Relaxed structures: Ta2O5

Biaxial strain was applied to Ta2O5 in the (001) plane. Positive strain is tensile. The atoms and the rest of the lattice relaxed, so that the only stress is the imposed one.

Ta2O5 (C2/c), +0.5% biaxial strain in the (001) plane, relaxed in HSE06 (VASP):
{"group": "C2/c", "cell": {"a": 12.883, "b": 4.898, "c": 5.519, "beta": 103.51}, "sites": [["O", "4e", 0, 0.112, 0.75], ["O", "8f", 0.1124, 0.4472, 0.4796], ["O", "8f", 0.2046, 0.0695, 0.1268], ["Ta", "8f", 0.1409, 0.2468, 0.7687]]}

Ta2O5 (C2/c), +0.5% biaxial strain in the (001) plane, relaxed in PBEsol (Quantum ESPRESSO):
{"group": "C2/c", "cell": {"a": 12.894, "b": 4.89, "c": 5.501, "beta": 103.83}, "sites": [["O", "4e", 0, 0.1051, 0.75], ["O", "8f", 0.1113, 0.4458, 0.4754], ["O", "8f", 0.2051, 0.0717, 0.1284], ["Ta", "8f", 0.1406, 0.245, 0.7692]]}

Ta2O5 (C2/c), +0.5% biaxial strain in the (001) plane, relaxed in r2SCAN (VASP):
{"group": "C2/c", "cell": {"a": 12.909, "b": 4.897, "c": 5.521, "beta": 103.84}, "sites": [["O", "4e", 0, 0.1066, 0.75], ["O", "8f", 0.1111, 0.445, 0.4745], ["O", "8f", 0.2048, 0.071, 0.1277], ["Ta", "8f", 0.1404, 0.2459, 0.7666]]}

Ta2O5 (C2/c), +1% biaxial strain in the (001) plane, relaxed in HSE06 (VASP):
{"group": "C2/c", "cell": {"a": 12.947, "b": 4.922, "c": 5.498, "beta": 103.53}, "sites": [["O", "4e", 0, 0.1158, 0.75], ["O", "8f", 0.1133, 0.4472, 0.4796], ["O", "8f", 0.2044, 0.0696, 0.1269], ["Ta", "8f", 0.1409, 0.2465, 0.7693]]}

Ta2O5 (C2/c), +1% biaxial strain in the (001) plane, relaxed in PBEsol (Quantum ESPRESSO):
{"group": "C2/c", "cell": {"a": 12.958, "b": 4.914, "c": 5.48, "beta": 103.87}, "sites": [["O", "4e", 0, 0.1093, 0.75], ["O", "8f", 0.1122, 0.4456, 0.4751], ["O", "8f", 0.2049, 0.0719, 0.1286], ["Ta", "8f", 0.1407, 0.2447, 0.7696]]}

Ta2O5 (C2/c), +1% biaxial strain in the (001) plane, relaxed in r2SCAN (VASP):
{"group": "C2/c", "cell": {"a": 12.973, "b": 4.921, "c": 5.5, "beta": 103.86}, "sites": [["O", "4e", 0, 0.1104, 0.75], ["O", "8f", 0.112, 0.4449, 0.4744], ["O", "8f", 0.2046, 0.0711, 0.1278], ["Ta", "8f", 0.1404, 0.2455, 0.7672]]}

Ta2O5 (C2/c), +1.5% biaxial strain in the (001) plane, relaxed in HSE06 (VASP):
{"group": "C2/c", "cell": {"a": 13.011, "b": 4.947, "c": 5.478, "beta": 103.56}, "sites": [["O", "4e", 0, 0.1196, 0.75], ["O", "8f", 0.1142, 0.4471, 0.4795], ["O", "8f", 0.2041, 0.0696, 0.1268], ["Ta", "8f", 0.1409, 0.2462, 0.77]]}

Ta2O5 (C2/c), +1.5% biaxial strain in the (001) plane, relaxed in PBEsol (Quantum ESPRESSO):
{"group": "C2/c", "cell": {"a": 13.022, "b": 4.939, "c": 5.461, "beta": 103.91}, "sites": [["O", "4e", 0, 0.1135, 0.25], ["O", "8f", 0.1132, 0.4454, 0.9748], ["O", "8f", 0.2048, 0.072, 0.6288], ["Ta", "8f", 0.1408, 0.2445, 0.2701]]}

Ta2O5 (C2/c), +1.5% biaxial strain in the (001) plane, relaxed in r2SCAN (VASP):
{"group": "C2/c", "cell": {"a": 13.037, "b": 4.946, "c": 5.48, "beta": 103.88}, "sites": [["O", "4e", 0, 0.1142, 0.75], ["O", "8f", 0.1129, 0.4448, 0.4743], ["O", "8f", 0.2044, 0.0711, 0.1278], ["Ta", "8f", 0.1405, 0.2453, 0.7679]]}

Ta2O5 (C2/c), +1.5% biaxial strain in the (001) plane, other dimensions held, relaxed in HSE06 (VASP):
{"group": "C2/c", "cell": {"a": 13.011, "b": 4.947, "c": 5.544, "beta": 103.67}, "sites": [["O", "4e", 0, 0.1222, 0.75], ["O", "8f", 0.1146, 0.4498, 0.4841], ["O", "8f", 0.2042, 0.0673, 0.1256], ["Ta", "8f", 0.1413, 0.2473, 0.7698]]}

Ta2O5 (C2/c), +1.5% biaxial strain in the (001) plane, other dimensions held, relaxed in PBEsol (Quantum ESPRESSO):
{"group": "C2/c", "cell": {"a": 13.022, "b": 4.939, "c": 5.526, "beta": 103.99}, "sites": [["O", "4e", 0, 0.116, 0.25], ["O", "8f", 0.1136, 0.4484, 0.9798], ["O", "8f", 0.2047, 0.0695, 0.6272], ["Ta", "8f", 0.1412, 0.2456, 0.2704]]}

Ta2O5 (C2/c), +1.5% biaxial strain in the (001) plane, other dimensions held, relaxed in r2SCAN (VASP):
{"group": "C2/c", "cell": {"a": 13.037, "b": 4.946, "c": 5.547, "beta": 104.0}, "sites": [["O", "4e", 0, 0.1167, 0.75], ["O", "8f", 0.1133, 0.4476, 0.4789], ["O", "8f", 0.2044, 0.0688, 0.1266], ["Ta", "8f", 0.1409, 0.2463, 0.7677]]}
